Computed properties of Mg2Hf3O8 (P63mc)

This crystal was modelled from Mg2Zr3O8 (P63mc; itself made from Mg2Ti3O8 by substitution) by replacing Zr by Hf.

VASP relaxed the cell in PBE, with PBE PAW potentials (O, Mg, Hf_pv), a 520 eV cutoff, Gaussian smearing of 0.02 eV. That geometry also served for the hybrid PBE0 (VASP). A copy was also relaxed with the machine-learned potential SevenNet-l3i5.

Computing times, on virtual CPUs of a shared server
Method | k-points | One run
PBE (VASP) | 4×4×3 | 4.6 min on 1 CPU
r2SCAN+rVV10 (VASP) | 4×4×3 | 8 min on 2 CPUs
PBE0 (VASP) | 2×2×2 | 9.6 min on 6 CPUs
SevenNet-l3i5 | n/a | 1.7 s on 1 CPU
One run is the wall time to compute the 26-atom cell from scratch, at fixed geometry with those k-points, plus any analysis of its bands, orbitals and charges, which differs between methods.

The PBE0 k-mesh misses a band edge, which was reached by a step of 0.08 eV along the PBE bands.

data_Mg2Hf3O8
_symmetry_space_group_name_H-M 'P63mc'
_symmetry_Int_Tables_number 186
_cell_length_a 6.334
_cell_length_b 6.334
_cell_length_c 9.447
_cell_angle_alpha 90
_cell_angle_beta 90
_cell_angle_gamma 120
loop_
_atom_site_label
_atom_site_fract_x
_atom_site_fract_y
_atom_site_fract_z
O1 0.3379 0.1689 0.1448
O2 0.0369 0.5185 0.3715
O3 0 0 0.3512
O4 0.3333 0.6667 0.1256
Mg1 0.6667 0.3333 0.0303
Mg2 0.6667 0.3333 0.4068
Hf1 0.1641 0.3282 0.2436

Hf has 6 O at 2.05 to 2.17 Å.

At 0 K, SevenNet-l3i5 finds no imaginary vibration at the zone centre.

Property | Method and value
Band gap (eV) | PBE gives 4.47, PBE0 gives 6.82
Formation energy (eV/atom) | PBE gives −3.220, SevenNet-l3i5 gives −3.210
Volume per atom (Å³) | PBE gives 12.62, SevenNet-l3i5 gives 12.65
Bulk modulus (GPa) | SevenNet-l3i5 gives 126
Harmonic-mean electron mass (m_e) | PBE gives 1.555

In PBE the gap is indirect; the valence edge is mainly O p; the conduction edge is mainly Hf d.